Relaxed structures: Mn3Sn2

Biaxial strain was applied to Mn3Sn2 in the (001) plane. Positive strain is tensile. The atoms and the rest of the lattice relaxed, so that the only stress is the imposed one.

Mn3Sn2 (Pnma), spin-polarized, relaxed in HSE12 (doubtful):
{"group": "Pnma", "cell": {"a": 7.88, "b": 5.952, "c": 9.02}, "sites": [["Mn", "4c", 0.0885, 0.25, 0.8747], ["Mn", "8d", 0.2384, 0.5001, 0.1316], ["Sn", "4c", 0.0575, 0.75, 0.4087], ["Sn", "4c", 0.0984, 0.75, 0.8643]]}

Mn3Sn2 (Pnma), -0.75% biaxial strain in the (001) plane, spin-polarized, relaxed in PBEsol:
{"group": "Pnma", "cell": {"a": 7.203, "b": 5.237, "c": 8.296}, "sites": [["Mn", "4c", 0.086, 0.25, 0.8818], ["Mn", "8d", 0.2293, 0.5102, 0.1262], ["Sn", "4c", 0.0581, 0.75, 0.4079], ["Sn", "4c", 0.1033, 0.75, 0.8522]]}

Mn3Sn2 (Pnma), -0.75% biaxial strain in the (001) plane, spin-polarized, relaxed in HSE12 (doubtful):
{"group": "Pnma", "cell": {"a": 7.829, "b": 5.901, "c": 9.059}, "sites": [["Mn", "4c", 0.0888, 0.25, 0.8748], ["Mn", "8d", 0.2379, 0.5, 0.1318], ["Sn", "4c", 0.057, 0.75, 0.4089], ["Sn", "4c", 0.0994, 0.75, 0.8647]]}

Mn3Sn2 (Pnma), -0.75% biaxial strain in the (001) plane, spin-polarized, relaxed in HSE06 (doubtful):
{"group": "Pnma", "cell": {"a": 7.791, "b": 5.853, "c": 9.024}, "sites": [["Mn", "4c", 0.0882, 0.25, 0.8751], ["Mn", "8d", 0.2372, 0.5005, 0.1316], ["Sn", "4c", 0.0574, 0.75, 0.4083], ["Sn", "4c", 0.1, 0.75, 0.8637]]}

Mn3Sn2 (Pnma), -1.5% biaxial strain in the (001) plane, spin-polarized, relaxed in PBEsol:
{"group": "Pnma", "cell": {"a": 7.148, "b": 5.197, "c": 8.341}, "sites": [["Mn", "4c", 0.0841, 0.25, 0.882], ["Mn", "8d", 0.2289, 0.5097, 0.1261], ["Sn", "4c", 0.0583, 0.75, 0.4077], ["Sn", "4c", 0.1053, 0.75, 0.8524]]}

Mn3Sn2 (Pnma), -1.5% biaxial strain in the (001) plane, spin-polarized, relaxed in HSE12 (doubtful):
{"group": "Pnma", "cell": {"a": 7.77, "b": 5.857, "c": 9.098}, "sites": [["Mn", "4c", 0.0883, 0.25, 0.8747], ["Mn", "8d", 0.238, 0.0002, 0.132], ["Sn", "4c", 0.0571, 0.75, 0.4088], ["Sn", "4c", 0.1005, 0.75, 0.865]]}

Mn3Sn2 (Pnma), -1.5% biaxial strain in the (001) plane, spin-polarized, relaxed in HSE06 (doubtful):
{"group": "Pnma", "cell": {"a": 7.732, "b": 5.809, "c": 9.056}, "sites": [["Mn", "4c", 0.0875, 0.25, 0.8751], ["Mn", "8d", 0.2374, 0.5004, 0.1315], ["Sn", "4c", 0.0575, 0.75, 0.4082], ["Sn", "4c", 0.101, 0.75, 0.8638]]}

Mn3Sn2 (Pnma), -2.25% biaxial strain in the (001) plane, spin-polarized, relaxed in PBEsol:
{"group": "Pnma", "cell": {"a": 7.094, "b": 5.157, "c": 8.388}, "sites": [["Mn", "4c", 0.0821, 0.25, 0.8823], ["Mn", "8d", 0.2286, 0.509, 0.1261], ["Sn", "4c", 0.0586, 0.75, 0.4074], ["Sn", "4c", 0.1076, 0.75, 0.8528]]}

Mn3Sn2 (Pnma), -2.25% biaxial strain in the (001) plane, spin-polarized, relaxed in HSE12 (doubtful):
{"group": "Pnma", "cell": {"a": 7.711, "b": 5.812, "c": 9.137}, "sites": [["Mn", "4c", 0.0874, 0.25, 0.8742], ["Mn", "8d", 0.2386, 0.0009, 0.1321], ["Sn", "4c", 0.0573, 0.75, 0.4087], ["Sn", "4c", 0.1013, 0.75, 0.8657]]}

Mn3Sn2 (Pnma), -2.25% biaxial strain in the (001) plane, spin-polarized, relaxed in HSE06 (doubtful):
{"group": "Pnma", "cell": {"a": 7.673, "b": 5.764, "c": 9.088}, "sites": [["Mn", "4c", 0.0865, 0.25, 0.8747], ["Mn", "8d", 0.2381, 0.0002, 0.1314], ["Sn", "4c", 0.0577, 0.75, 0.408], ["Sn", "4c", 0.1017, 0.75, 0.8642]]}

Mn3Sn2 (Pnma), -2.25% biaxial strain in the (001) plane, other dimensions held, spin-polarized, relaxed in PBEsol:
{"group": "Pnma", "cell": {"a": 7.094, "b": 5.157, "c": 8.252}, "sites": [["Mn", "4c", 0.0836, 0.25, 0.8809], ["Mn", "8d", 0.228, 0.5107, 0.1266], ["Sn", "4c", 0.058, 0.75, 0.4099], ["Sn", "4c", 0.1057, 0.75, 0.8519]]}

Mn3Sn2 (Pnma), -2.25% biaxial strain in the (001) plane, other dimensions held, spin-polarized, relaxed in HSE12 (doubtful):
{"group": "Pnma", "cell": {"a": 7.711, "b": 5.812, "c": 9.027}, "sites": [["Mn", "4c", 0.0885, 0.25, 0.8743], ["Mn", "8d", 0.2368, 0, 0.1324], ["Sn", "4c", 0.0562, 0.75, 0.4102], ["Sn", "4c", 0.1016, 0.75, 0.8649]]}

Mn3Sn2 (Pnma), -2.25% biaxial strain in the (001) plane, other dimensions held, spin-polarized, relaxed in HSE06 (doubtful):
{"group": "Pnma", "cell": {"a": 7.673, "b": 5.764, "c": 8.991}, "sites": [["Mn", "4c", 0.087, 0.25, 0.8747], ["Mn", "8d", 0.2374, 0.5004, 0.1313], ["Sn", "4c", 0.0571, 0.75, 0.4093], ["Sn", "4c", 0.1013, 0.75, 0.8632]]}
